Relaxed structures: Ca3YLu2Rh6

In Ca3YLu2Rh6, every Rh atom was replaced by Co, Ni or Ir. Each began in the structure of Ca3YLu2Rh6, and the atoms and the lattice relaxed within its symmetry.

Ca3YLu2Rh6 (Cmmm), relaxed in r2SCAN+rVV10:
{"group": "Cmmm", "cell": {"a": 4.746, "b": 14.252, "c": 6.766}, "sites": [["Ca", "2b", 0, 0.5, 0], ["Ca", "4i", 0, 0.1666, 0], ["Lu", "4j", 0, 0.1675, 0.5], ["Rh", "4k", 0, 0, 0.267], ["Rh", "8n", 0, 0.3317, 0.2683], ["Y", "2c", 0, 0.5, 0.5]]}

Ca3YLu2Rh6 (Cmmm), relaxed in HSE12:
{"group": "Cmmm", "cell": {"a": 4.766, "b": 14.35, "c": 6.83}, "sites": [["Ca", "2b", 0, 0.5, 0], ["Ca", "4i", 0, 0.1667, 0], ["Lu", "4j", 0, 0.1674, 0.5], ["Rh", "4k", 0, 0, 0.2691], ["Rh", "8n", 0, 0.3323, 0.2698], ["Y", "2c", 0, 0.5, 0.5]]}

Ca3YLu2Co6 (Cmmm), relaxed in PBEsol:
{"group": "Cmmm", "cell": {"a": 4.612, "b": 13.865, "c": 6.582}, "sites": [["Ca", "2a", 0, 0, 0], ["Ca", "4i", 0, 0.3335, 0], ["Co", "4l", 0, 0.5, 0.2785], ["Co", "8n", 0, 0.1686, 0.2792], ["Lu", "4j", 0, 0.3325, 0.5], ["Y", "2d", 0, 0, 0.5]]}

Ca3YLu2Co6 (Cmmm), relaxed in r2SCAN+rVV10:
{"group": "Cmmm", "cell": {"a": 4.633, "b": 13.934, "c": 6.621}, "sites": [["Ca", "2b", 0, 0.5, 0], ["Ca", "4i", 0, 0.1664, 0], ["Co", "4k", 0, 0, 0.2761], ["Co", "8n", 0, 0.3314, 0.2775], ["Lu", "4j", 0, 0.1676, 0.5], ["Y", "2c", 0, 0.5, 0.5]]}

Ca3YLu2Co6 (Cmmm), relaxed in HSE12:
{"group": "Cmmm", "cell": {"a": 4.661, "b": 14.019, "c": 6.663}, "sites": [["Ca", "2a", 0, 0, 0], ["Ca", "4i", 0, 0.3334, 0], ["Co", "4l", 0, 0.5, 0.2727], ["Co", "8n", 0, 0.1677, 0.2737], ["Lu", "4j", 0, 0.3325, 0.5], ["Y", "2d", 0, 0, 0.5]]}

Ca3YLu2Ni6 (Cmmm), relaxed in PBEsol:
{"group": "Cmmm", "cell": {"a": 4.696, "b": 14.114, "c": 6.675}, "sites": [["Ca", "2a", 0, 0, 0], ["Ca", "4i", 0, 0.3336, 0], ["Lu", "4j", 0, 0.3328, 0.5], ["Ni", "4l", 0, 0.5, 0.2832], ["Ni", "8n", 0, 0.1691, 0.2854], ["Y", "2d", 0, 0, 0.5]]}

Ca3YLu2Ni6 (Cmmm), relaxed in r2SCAN+rVV10:
{"group": "Cmmm", "cell": {"a": 4.713, "b": 14.163, "c": 6.711}, "sites": [["Ca", "2a", 0, 0, 0], ["Ca", "4i", 0, 0.3336, 0], ["Lu", "4j", 0, 0.3328, 0.5], ["Ni", "4l", 0, 0.5, 0.2822], ["Ni", "8n", 0, 0.1695, 0.2847], ["Y", "2d", 0, 0, 0.5]]}

Ca3YLu2Ni6 (Cmmm), relaxed in HSE12:
{"group": "Cmmm", "cell": {"a": 4.783, "b": 14.349, "c": 6.782}, "sites": [["Ca", "2b", 0, 0.5, 0], ["Ca", "4i", 0, 0.1665, 0], ["Lu", "4j", 0, 0.1672, 0.5], ["Ni", "4k", 0, 0, 0.2848], ["Ni", "8n", 0, 0.3315, 0.2866], ["Y", "2c", 0, 0.5, 0.5]]}

Ca3YLu2Ir6 (Cmmm), relaxed in PBEsol:
{"group": "Cmmm", "cell": {"a": 4.736, "b": 14.222, "c": 6.684}, "sites": [["Ca", "2a", 0, 0, 0], ["Ca", "4i", 0, 0.3334, 0], ["Ir", "4l", 0, 0.5, 0.2638], ["Ir", "8n", 0, 0.1683, 0.2652], ["Lu", "4j", 0, 0.333, 0.5], ["Y", "2d", 0, 0, 0.5]]}

Ca3YLu2Ir6 (Cmmm), relaxed in r2SCAN+rVV10:
{"group": "Cmmm", "cell": {"a": 4.754, "b": 14.276, "c": 6.71}, "sites": [["Ca", "2a", 0, 0, 0], ["Ca", "4i", 0, 0.3334, 0], ["Ir", "4l", 0, 0.5, 0.2633], ["Ir", "8n", 0, 0.1684, 0.265], ["Lu", "4j", 0, 0.333, 0.5], ["Y", "2d", 0, 0, 0.5]]}

Ca3YLu2Ir6 (Cmmm), relaxed in HSE06:
{"group": "Cmmm", "cell": {"a": 4.771, "b": 14.336, "c": 6.764}, "sites": [["Ca", "2a", 0, 0, 0], ["Ca", "4i", 0, 0.3333, 0], ["Ir", "4l", 0, 0.5, 0.2649], ["Ir", "8n", 0, 0.1678, 0.2659], ["Lu", "4j", 0, 0.3329, 0.5], ["Y", "2d", 0, 0, 0.5]]}

Ca3YLu2Ir6 (Cmmm), relaxed in HSE12:
{"group": "Cmmm", "cell": {"a": 4.765, "b": 14.32, "c": 6.758}, "sites": [["Ca", "2a", 0, 0, 0], ["Ca", "4i", 0, 0.3333, 0], ["Ir", "4l", 0, 0.5, 0.2645], ["Ir", "8n", 0, 0.1678, 0.2656], ["Lu", "4j", 0, 0.333, 0.5], ["Y", "2d", 0, 0, 0.5]]}

Ca3YLu2Ni6 (Cmmm), held on the lattice of Ca3YLu2Rh6, relaxed in r2SCAN:
{"group": "Cmmm", "cell": {"a": 4.769, "b": 14.319, "c": 6.803}, "sites": [["Ca", "2a", 0, 0, 0], ["Ca", "4i", 0, 0.3336, 0], ["Lu", "4j", 0, 0.3328, 0.5], ["Ni", "4l", 0, 0.5, 0.2859], ["Ni", "8n", 0, 0.1695, 0.2884], ["Y", "2d", 0, 0, 0.5]]}

Ca3YLu2Ni6 (Cmmm), held on the lattice of Ca3YLu2Rh6, relaxed in PBEsol:
{"group": "Cmmm", "cell": {"a": 4.727, "b": 14.189, "c": 6.743}, "sites": [["Ca", "2a", 0, 0, 0], ["Ca", "4i", 0, 0.3336, 0], ["Lu", "4j", 0, 0.3329, 0.5], ["Ni", "4l", 0, 0.5, 0.2858], ["Ni", "8n", 0, 0.1692, 0.2879], ["Y", "2d", 0, 0, 0.5]]}

Ca3YLu2Ni6 (Cmmm), held on the lattice of Ca3YLu2Rh6, relaxed in r2SCAN+rVV10:
{"group": "Cmmm", "cell": {"a": 4.745, "b": 14.254, "c": 6.766}, "sites": [["Ca", "2a", 0, 0, 0], ["Ca", "4i", 0, 0.3336, 0], ["Lu", "4j", 0, 0.3328, 0.5], ["Ni", "4l", 0, 0.5, 0.2846], ["Ni", "8n", 0, 0.1696, 0.2872], ["Y", "2d", 0, 0, 0.5]]}

Ca3YLu2Ni6 (Cmmm), held on the lattice of Ca3YLu2Rh6, relaxed in HSE12:
{"group": "Cmmm", "cell": {"a": 4.766, "b": 14.35, "c": 6.83}, "sites": [["Ca", "2a", 0, 0, 0], ["Ca", "4i", 0, 0.3335, 0], ["Lu", "4j", 0, 0.3328, 0.5], ["Ni", "4l", 0, 0.5, 0.2851], ["Ni", "8n", 0, 0.1685, 0.2869], ["Y", "2d", 0, 0, 0.5]]}
